Relaxed structures: Ta2NbC3

One point defect at a time was put into Ta2NbC3: Nb vacancy; Ta-on-Nb antisite. The perfect cell has 24 atoms. Its lattice was held, and the atoms relaxed.

A neutral Ta-on-Nb antisite in Ta2NbC3 (P-3m1), 24-atom cell, relaxed in PBEsol (GPAW):
{"group": "P-3m1", "cell": {"a": 6.286, "c": 7.691}, "sites": [["C", "1b", 0, 0, 0.5], ["C", "2d", "1/3", "2/3", 0.8318], ["C", "3f", 0, 0.5, 0.5], ["C", "6i", 0.1658, 0.3317, 0.1677], ["Nb", "3e", 0, 0.5, 0], ["Ta", "1a", 0, 0, 0], ["Ta", "2d", "1/3", "2/3", 0.3308], ["Ta", "6i", 0.1671, 0.3343, 0.6672]]}
